Relaxed structures: MgZnSiO4

In MgZnSiO4, one Mg atom in 4 was replaced by Sb or Au. All runs used one cell of 28 atoms, in which the atoms and the lattice relaxed.

Sb substituting for Mg in MgZnSiO4 (Imma), 1 in 4, spin-polarized, relaxed in PBEsol (VASP):
28
Lattice="0 5.6033 0 6.0276 0 0 0 0 -8.5489" pbc="T T T"
O 1.136 1.401 -8.47
O 4.892 1.401 -8.47
Si 0 2.836 -8.492
O 1.227 4.202 -8.505
O 4.801 4.202 -8.505
Si 0 5.569 -8.492
Mg 3.014 4.202 -7.455
O 0 0.02 -6.724
O 0 2.781 -6.724
Zn 1.478 1.401 -6.374
Zn 4.55 1.401 -6.374
O 3.014 0.042 -6.108
O 3.014 2.759 -6.108
Mg 0 4.202 -5.432
Si 3.014 2.813 -4.369
O 1.755 4.202 -4.354
O 4.272 4.202 -4.354
Si 3.014 5.592 -4.369
O 1.751 1.401 -4.293
O 4.277 1.401 -4.293
Mg 0 1.401 -3.092
O 3.014 2.858 -2.616
O 3.014 5.547 -2.616
Zn 1.508 4.202 -2.139
Zn 4.519 4.202 -2.139
O 0 2.838 -1.754
O 0 5.567 -1.754
Sb 3.014 1.401 -0.956

Au substituting for Mg in MgZnSiO4 (Imma), 1 in 4, spin-polarized, relaxed in PBEsol (VASP):
28
Lattice="-0.0441 5.6079 -0.0716 5.7655 -0.0458 -0.0295 0.0435 0.1097 -8.7348" pbc="T T T"
O 4.583 1.398 -8.761
Si 5.739 2.849 -8.741
O 1.191 4.266 -8.674
Si 5.733 5.622 -8.724
O 1.199 1.523 -8.563
Mg 2.883 4.282 -7.585
O 5.633 2.853 -6.989
O 5.704 0.058 -6.912
Zn 4.193 1.498 -6.68
Zn 1.294 1.499 -6.406
O 2.815 0.12 -6.207
O 2.702 2.901 -6.211
Mg 0.062 4.299 -5.627
O 4.161 1.611 -4.584
O 4.126 4.312 -4.603
Si 2.952 0.114 -4.467
Si 2.919 2.936 -4.473
O 1.671 4.378 -4.35
O 1.686 1.453 -4.304
Mg 5.509 1.279 -3.086
O 3.514 0.183 -2.78
O 2.952 2.98 -2.715
Zn 1.469 4.085 -2.165
Zn 4.389 4.154 -2.207
O -0.001 2.776 -1.757
O 0.157 5.544 -1.764
Au 2.474 0.999 -1.298
O 4.469 4.149 -0.087
